Computed properties of Mn2FeSi (F-43m)

This crystal was built from Mn2RuSi (F-43m) by replacing Ru by Fe.

Method
We optimised the atoms and lattice with plane-wave r2SCAN in our DFT code, keeping the symmetry. For comparison we relaxed it with the hybrid HSE06 (our DFT code) and the machine-learned potential PET-OMat-S.

Computing times, on virtual CPUs of a shared Intel Xeon server
Method | k-points | One run
r2SCAN (our DFT code) | 12×12×12 | 1.7 min on 1 CPU
OFR2 (VASP) | 12×12×12 | not given
r2SCAN (our DFT code, second run) | 12×12×12 | 53 s on 1 CPU
HSE06 (our DFT code) | 10×10×10 | 71 s on 8 CPUs
HISS (our DFT code) | 10×10×10 | 90 s on 8 CPUs
RPA@PBEsol (VASP) | n/a | not given
PET-OMat-S | n/a | under 1 s on 1 CPU
PBEsol+DMFT (w2dynamics) | 18×18×18 | not given
One run is the wall time to compute the 4-atom cell from scratch, at fixed geometry with those k-points, plus any analysis of its bands, orbitals and charges, which differs between methods. The RPA's time for a cell covers about twenty starts of its program, on the primitive cell and several k-meshes, which count as one run. DMFT's k-points and times are for primitive cells, which can have fewer atoms, and one run covers its bands and all the iterations of its loop.

r2SCAN tends to overstate a metal's moments. The formation energy's elemental references include antiferromagnetic fcc Mn. HSE06 tends to make a metal's bands too wide and its moments too large, so a GGA is often nearer to measurement. The density of states is a broadened average over interpolated bands, and can be 20% or more from the value at the Fermi level itself. Bulk Mn2FeSi was computed with parallel spins. At its relaxed geometry under PBEsol, one antiparallel start ends about 15 meV per magnetic atom lower, so the moment, gap and stability given are not the ground state's. That test may not hold for r2SCAN, which finds much larger moments. A review of the runs doubts the volume per atom, spin moment per atom, formation energy and density of states from r2SCAN (our DFT code), as the run may have ended in a false, metastable or unconverged electronic or spin state.

Structure
The crystal is cubic (F-43m). Its primitive cell in POSCAR format:
Mn2FeSi
1.0
0 2.8832 2.8832
2.8832 0 2.8832
2.8832 2.8832 0
Si Mn Fe
1 2 1
Direct
0.25 0.25 0.25
0 0 0
0.75 0.75 0.75
0.5 0.5 0.5

Stability
At 0 K, r2SCAN finds no imaginary vibration at the zone centre, though HSE06 finds it unstable against strain. The RPA's numerical error is about 5 meV per atom in a crystal with a clear gap and 15 in one without (40 in a magnetic metal), or at times three times that, so it doesn't resolve smaller differences. Its formation energies count from magnetic elements whose own energies can be 0.1 to 0.2 eV per atom off. In RPA@PBEsol (VASP), at the r2SCAN geometry and so with some strain energy, this crystal's formation energy from the elements is −0.291 eV/atom.

Properties
Property | r2SCAN | HSE06 | PET-OMat-S
Formation energy (eV/atom) | −0.101 | n/a | −0.376
Spin moment per atom (μB) | 1.99 | 2.71 | n/a
Volume per atom (Å³) | 11.98 | n/a | 10.99
Bulk modulus (GPa) | n/a | n/a | 223
Density of states at E_F (states/eV per atom) | 0.47 | 0.51 | n/a

It has no band gap in r2SCAN, and the states at the Fermi level are mainly Mn d and Fe d. It has none in HSE06 either. Dynamical mean-field theory (PBEsol+DMFT in w2dynamics; U = 6.6 eV and J = 0.82 eV on Fe d; U = 6 eV and J = 0.76 eV on Mn d) describes the paramagnet at 600 K. Such results depend on U and J. The paramagnet is a metal whose carriers scatter off the localised d electrons of Mn, so no mass enhancement is given. It has unscreened d moments of up to 2.7 μB.

Experiment
The measured lattice constant a is 5.672 Å at 295 K (Trecha et al., 2026), while r2SCAN gives 5.766 Å. The measured volume per atom is 11.4 Å³ at 295 K (Trecha et al., 2026), while r2SCAN gives 11.98 Å³.